Relaxed structures: Cu3Ir4Ge2

In Cu3Ir4Ge2, every Ge atom was replaced by Si, Ga, Sn or Pb. Each began in the structure of Cu3Ir4Ge2, and the atoms and the lattice relaxed within its symmetry.

Cu3Ir4Ge2 (P-3m1), relaxed in rVV10 (VASP):
{"group": "P-3m1", "cell": {"a": 4.251, "c": 8.126}, "sites": [["Cu", "1a", 0, 0, 0], ["Cu", "2d", "1/3", "2/3", 0.4745], ["Ge", "2d", "1/3", "2/3", 0.7836], ["Ir", "2c", 0, 0, 0.3261], ["Ir", "2d", "1/3", "2/3", 0.1091]]}

Cu3Ir4Ge2 (P-3m1), relaxed in r2SCAN+SOC (our DFT code):
{"group": "P-3m1", "cell": {"a": 4.168, "c": 7.937}, "sites": [["Cu", "1a", 0, 0, 0], ["Cu", "2d", "1/3", "2/3", 0.4759], ["Ge", "2d", "1/3", "2/3", 0.7844], ["Ir", "2c", 0, 0, 0.3262], ["Ir", "2d", "1/3", "2/3", 0.1099]]}

Cu3Ir4Ge2 (P-3m1), relaxed in MS-PBEl (VASP):
{"group": "P-3m1", "cell": {"a": 4.157, "c": 7.88}, "sites": [["Cu", "1a", 0, 0, 0], ["Cu", "2d", "1/3", "2/3", 0.4749], ["Ge", "2d", "1/3", "2/3", 0.7838], ["Ir", "2c", 0, 0, 0.326], ["Ir", "2d", "1/3", "2/3", 0.1098]]}

Cu3Ir4Ge2 (P-3m1), relaxed in HISS (our DFT code):
{"group": "P-3m1", "cell": {"a": 4.14, "c": 7.909}, "sites": [["Cu", "1a", 0, 0, 0], ["Cu", "2d", "1/3", "2/3", 0.4741], ["Ge", "2d", "1/3", "2/3", 0.7837], ["Ir", "2c", 0, 0, 0.3232], ["Ir", "2d", "1/3", "2/3", 0.1083]]}

Cu3Ir4Ge2 (P-3m1), relaxed in BLYP (SIESTA):
{"group": "P-3m1", "cell": {"a": 4.278, "c": 8.227}, "sites": [["Cu", "1a", 0, 0, 0], ["Cu", "2d", "1/3", "2/3", 0.4736], ["Ge", "2d", "1/3", "2/3", 0.7831], ["Ir", "2c", 0, 0, 0.3265], ["Ir", "2d", "1/3", "2/3", 0.1079]]}

Cu3Ir4Si2 (P-3m1), relaxed in PBEsol (our DFT code):
{"group": "P-3m1", "cell": {"a": 4.091, "c": 7.814}, "sites": [["Cu", "1a", 0, 0, 0], ["Cu", "2d", "1/3", "2/3", 0.4844], ["Ir", "2c", 0, 0, 0.3238], ["Ir", "2d", "1/3", "2/3", 0.113], ["Si", "2d", "1/3", "2/3", 0.7899]]}

Cu3Ir4Si2 (P-3m1), relaxed in r2SCAN+SOC (our DFT code):
{"group": "P-3m1", "cell": {"a": 4.101, "c": 7.845}, "sites": [["Cu", "1a", 0, 0, 0], ["Cu", "2d", "1/3", "2/3", 0.4866], ["Ir", "2c", 0, 0, 0.3238], ["Ir", "2d", "1/3", "2/3", 0.1129], ["Si", "2d", "1/3", "2/3", 0.7912]]}

Cu3Ir4Si2 (P-3m1), relaxed in HSE06 (our DFT code):
{"group": "P-3m1", "cell": {"a": 4.093, "c": 7.848}, "sites": [["Cu", "1a", 0, 0, 0], ["Cu", "2d", "1/3", "2/3", 0.4831], ["Ir", "2c", 0, 0, 0.3218], ["Ir", "2d", "1/3", "2/3", 0.1114], ["Si", "2d", "1/3", "2/3", 0.7901]]}

Cu3Ir4Si2 (P-3m1), relaxed in HISS (our DFT code):
{"group": "P-3m1", "cell": {"a": 4.075, "c": 7.817}, "sites": [["Cu", "1a", 0, 0, 0], ["Cu", "2d", "1/3", "2/3", 0.4833], ["Ir", "2c", 0, 0, 0.3213], ["Ir", "2d", "1/3", "2/3", 0.1112], ["Si", "2d", "1/3", "2/3", 0.7902]]}

Cu3Ir4Ga2 (P-3m1), relaxed in PBEsol (our DFT code):
{"group": "P-3m1", "cell": {"a": 4.189, "c": 7.743}, "sites": [["Cu", "1a", 0, 0, 0], ["Cu", "2d", "1/3", "2/3", 0.4667], ["Ga", "2d", "1/3", "2/3", 0.7844], ["Ir", "2c", 0, 0, 0.3328], ["Ir", "2d", "1/3", "2/3", 0.1159]]}

Cu3Ir4Ga2 (P-3m1), relaxed in r2SCAN+SOC (our DFT code):
{"group": "P-3m1", "cell": {"a": 4.204, "c": 7.773}, "sites": [["Cu", "1a", 0, 0, 0], ["Cu", "2d", "1/3", "2/3", 0.467], ["Ga", "2d", "1/3", "2/3", 0.7851], ["Ir", "2c", 0, 0, 0.3333], ["Ir", "2d", "1/3", "2/3", 0.1164]]}

Cu3Ir4Ga2 (P-3m1), relaxed in HSE06 (our DFT code):
{"group": "P-3m1", "cell": {"a": 4.213, "c": 7.75}, "sites": [["Cu", "1a", 0, 0, 0], ["Cu", "2d", "1/3", "2/3", 0.4662], ["Ga", "2d", "1/3", "2/3", 0.7871], ["Ir", "2c", 0, 0, 0.335], ["Ir", "2d", "1/3", "2/3", 0.1173]]}

Cu3Ir4Ga2 (P-3m1), relaxed in HISS (our DFT code):
{"group": "P-3m1", "cell": {"a": 4.198, "c": 7.716}, "sites": [["Cu", "1a", 0, 0, 0], ["Cu", "2d", "1/3", "2/3", 0.4672], ["Ga", "2d", "1/3", "2/3", 0.788], ["Ir", "2c", 0, 0, 0.3356], ["Ir", "2d", "1/3", "2/3", 0.1177]]}

Cu3Ir4Sn2 (P-3m1), relaxed in PBEsol (our DFT code):
{"group": "P-3m1", "cell": {"a": 4.314, "c": 8.097}, "sites": [["Cu", "1a", 0, 0, 0], ["Cu", "2d", "1/3", "2/3", 0.4569], ["Ir", "2c", 0, 0, 0.3357], ["Ir", "2d", "1/3", "2/3", 0.1048], ["Sn", "2d", "1/3", "2/3", 0.7754]]}

Cu3Ir4Sn2 (P-3m1), relaxed in r2SCAN+SOC (our DFT code):
{"group": "P-3m1", "cell": {"a": 4.331, "c": 8.137}, "sites": [["Cu", "1a", 0, 0, 0], ["Cu", "2d", "1/3", "2/3", 0.4574], ["Ir", "2c", 0, 0, 0.3367], ["Ir", "2d", "1/3", "2/3", 0.1053], ["Sn", "2d", "1/3", "2/3", 0.7763]]}

Cu3Ir4Sn2 (P-3m1), relaxed in HSE06 (our DFT code):
{"group": "P-3m1", "cell": {"a": 4.326, "c": 8.119}, "sites": [["Cu", "1a", 0, 0, 0], ["Cu", "2d", "1/3", "2/3", 0.4575], ["Ir", "2c", 0, 0, 0.3357], ["Ir", "2d", "1/3", "2/3", 0.1056], ["Sn", "2d", "1/3", "2/3", 0.777]]}

Cu3Ir4Sn2 (P-3m1), relaxed in HISS (our DFT code):
{"group": "P-3m1", "cell": {"a": 4.311, "c": 8.073}, "sites": [["Cu", "1a", 0, 0, 0], ["Cu", "2d", "1/3", "2/3", 0.4584], ["Ir", "2c", 0, 0, 0.336], ["Ir", "2d", "1/3", "2/3", 0.1066], ["Sn", "2d", "1/3", "2/3", 0.7776]]}

Cu3Ir4Pb2 (P-3m1), unstable to distortion according to a learned potential, relaxed in PBEsol (our DFT code):
{"group": "P-3m1", "cell": {"a": 4.347, "c": 8.381}, "sites": [["Cu", "1a", 0, 0, 0], ["Cu", "2d", "1/3", "2/3", 0.4555], ["Ir", "2c", 0, 0, 0.3442], ["Ir", "2d", "1/3", "2/3", 0.0971], ["Pb", "2d", "1/3", "2/3", 0.7724]]}

Cu3Ir4Pb2 (P-3m1), unstable to distortion according to a learned potential, relaxed in rVV10 (VASP):
{"group": "P-3m1", "cell": {"a": 4.379, "c": 9.056}, "sites": [["Cu", "1a", 0, 0, 0], ["Cu", "2d", "1/3", "2/3", 0.465], ["Ir", "2c", 0, 0, 0.3546], ["Ir", "2d", "1/3", "2/3", 0.0876], ["Pb", "2d", "1/3", "2/3", 0.7732]]}

Cu3Ir4Pb2 (P-3m1), unstable to distortion according to a learned potential, relaxed in r2SCAN+SOC (our DFT code):
{"group": "P-3m1", "cell": {"a": 4.269, "c": 9.012}, "sites": [["Cu", "1a", 0, 0, 0], ["Cu", "2d", "1/3", "2/3", 0.4704], ["Ir", "2c", 0, 0, 0.3571], ["Ir", "2d", "1/3", "2/3", 0.0843], ["Pb", "2d", "1/3", "2/3", 0.7736]]}

Cu3Ir4Pb2 (P-3m1), unstable to distortion according to a learned potential, relaxed in MS-PBEl (VASP):
{"group": "P-3m1", "cell": {"a": 4.354, "c": 8.373}, "sites": [["Cu", "1a", 0, 0, 0], ["Cu", "2d", "1/3", "2/3", 0.4537], ["Ir", "2c", 0, 0, 0.3446], ["Ir", "2d", "1/3", "2/3", 0.0969], ["Pb", "2d", "1/3", "2/3", 0.772]]}

Cu3Ir4Pb2 (P-3m1), unstable to distortion according to a learned potential, relaxed in HSE06 (our DFT code):
{"group": "P-3m1", "cell": {"a": 4.374, "c": 8.335}, "sites": [["Cu", "1a", 0, 0, 0], ["Cu", "2d", "1/3", "2/3", 0.4549], ["Ir", "2c", 0, 0, 0.3429], ["Ir", "2d", "1/3", "2/3", 0.1008], ["Pb", "2d", "1/3", "2/3", 0.7743]]}

Cu3Ir4Pb2 (P-3m1), unstable to distortion according to a learned potential, relaxed in HISS (our DFT code):
{"group": "P-3m1", "cell": {"a": 4.365, "c": 8.26}, "sites": [["Cu", "1a", 0, 0, 0], ["Cu", "2d", "1/3", "2/3", 0.4551], ["Ir", "2c", 0, 0, 0.3415], ["Ir", "2d", "1/3", "2/3", 0.1024], ["Pb", "2d", "1/3", "2/3", 0.7744]]}

Cu3Ir4Pb2 (P-3m1), unstable to distortion according to a learned potential, relaxed in BLYP (SIESTA) (doubtful: it relaxed to a cell whose proportions differ from the given one's by over 8%):
{"group": "P-3m1", "cell": {"a": 4.337, "c": 9.726}, "sites": [["Cu", "1a", 0, 0, 0], ["Cu", "2d", "1/3", "2/3", 0.4676], ["Ir", "2c", 0, 0, 0.3666], ["Ir", "2d", "1/3", "2/3", 0.0765], ["Pb", "2d", "1/3", "2/3", 0.7714]]}

Cu3Ir4Sn2 (P-3m1), held on the lattice of Cu3Ir4Ge2, relaxed in r2SCAN (our DFT code):
{"group": "P-3m1", "cell": {"a": 4.164, "c": 7.946}, "sites": [["Cu", "1a", 0, 0, 0], ["Cu", "2d", "1/3", "2/3", 0.4585], ["Ir", "2c", 0, 0, 0.3359], ["Ir", "2d", "1/3", "2/3", 0.1051], ["Sn", "2d", "1/3", "2/3", 0.7744]]}

Cu3Ir4Sn2 (P-3m1), held on the lattice of Cu3Ir4Ge2, relaxed in PBEsol (our DFT code):
{"group": "P-3m1", "cell": {"a": 4.155, "c": 7.901}, "sites": [["Cu", "1a", 0, 0, 0], ["Cu", "2d", "1/3", "2/3", 0.4578], ["Ir", "2c", 0, 0, 0.3357], ["Ir", "2d", "1/3", "2/3", 0.1052], ["Sn", "2d", "1/3", "2/3", 0.7738]]}

Cu3Ir4Sn2 (P-3m1), held on the lattice of Cu3Ir4Ge2, relaxed in r2SCAN+SOC (our DFT code):
{"group": "P-3m1", "cell": {"a": 4.168, "c": 7.937}, "sites": [["Cu", "1a", 0, 0, 0], ["Cu", "2d", "1/3", "2/3", 0.4581], ["Ir", "2c", 0, 0, 0.3363], ["Ir", "2d", "1/3", "2/3", 0.1055], ["Sn", "2d", "1/3", "2/3", 0.7744]]}

Cu3Ir4Sn2 (P-3m1), held on the lattice of Cu3Ir4Ge2, relaxed in HSE06 (our DFT code):
{"group": "P-3m1", "cell": {"a": 4.159, "c": 7.94}, "sites": [["Cu", "1a", 0, 0, 0], ["Cu", "2d", "1/3", "2/3", 0.4586], ["Ir", "2c", 0, 0, 0.3359], ["Ir", "2d", "1/3", "2/3", 0.1055], ["Sn", "2d", "1/3", "2/3", 0.775]]}

Cu3Ir4Sn2 (P-3m1), held on the lattice of Cu3Ir4Ge2, relaxed in HISS (our DFT code):
{"group": "P-3m1", "cell": {"a": 4.14, "c": 7.909}, "sites": [["Cu", "1a", 0, 0, 0], ["Cu", "2d", "1/3", "2/3", 0.4594], ["Ir", "2c", 0, 0, 0.3357], ["Ir", "2d", "1/3", "2/3", 0.106], ["Sn", "2d", "1/3", "2/3", 0.7754]]}
